Relaxed structures: Mo3Sn

In Mo3Sn, one Sn atom in 8 was replaced by Si, Mn or Cd. All runs used one cell of 32 atoms, in which the atoms and the lattice relaxed.

Si substituting for Sn in Mo3Sn (Pm-3n), 1 in 8, relaxed in r2SCAN:
{"group": "Im-3", "cell": {"a": 10.139}, "sites": [["Mo", "24g", 0, 0.1222, 0.2428], ["Mo", "24g", 0, 0.3752, 0.2498], ["Si", "2a", 0, 0, 0], ["Sn", "6b", 0, 0, 0.5], ["Sn", "8c", 0.25, 0.25, 0.25]]}

Si substituting for Sn in Mo3Sn (Pm-3n), 1 in 8, relaxed in PBEsol:
{"group": "Im-3", "cell": {"a": 10.08}, "sites": [["Mo", "24g", 0, 0.1223, 0.2429], ["Mo", "24g", 0, 0.3751, 0.2498], ["Si", "2a", 0, 0, 0], ["Sn", "6b", 0, 0, 0.5], ["Sn", "8c", 0.25, 0.25, 0.25]]}

Mn substituting for Sn in Mo3Sn (Pm-3n), 1 in 8, spin-polarized, relaxed in r2SCAN:
{"group": "Im-3", "cell": {"a": 10.154}, "sites": [["Mn", "2a", 0, 0, 0], ["Mo", "24g", 0, 0.1225, 0.2443], ["Mo", "24g", 0, 0.3751, 0.2488], ["Sn", "6b", 0, 0, 0.5], ["Sn", "8c", 0.25, 0.25, 0.25]]}

Mn substituting for Sn in Mo3Sn (Pm-3n), 1 in 8, spin-polarized, relaxed in PBEsol:
{"group": "Im-3", "cell": {"a": 10.088}, "sites": [["Mn", "2a", 0, 0, 0], ["Mo", "24g", 0, 0.1224, 0.2428], ["Mo", "24g", 0, 0.375, 0.2485], ["Sn", "6b", 0, 0, 0.5], ["Sn", "8c", 0.25, 0.25, 0.25]]}

Cd substituting for Sn in Mo3Sn (Pm-3n), 1 in 8, relaxed in r2SCAN:
{"group": "Im-3", "cell": {"a": 10.179}, "sites": [["Cd", "2a", 0, 0, 0], ["Mo", "24g", 0, 0.1249, 0.2489], ["Mo", "24g", 0, 0.3748, 0.2498], ["Sn", "6b", 0, 0, 0.5], ["Sn", "8c", 0.25, 0.25, 0.25]]}

Cd substituting for Sn in Mo3Sn (Pm-3n), 1 in 8, relaxed in PBEsol:
{"group": "Im-3", "cell": {"a": 10.118}, "sites": [["Cd", "2a", 0, 0, 0], ["Mo", "24g", 0, 0.1249, 0.2488], ["Mo", "24g", 0, 0.3748, 0.2498], ["Sn", "6b", 0, 0, 0.5], ["Sn", "8c", 0.25, 0.25, 0.25]]}
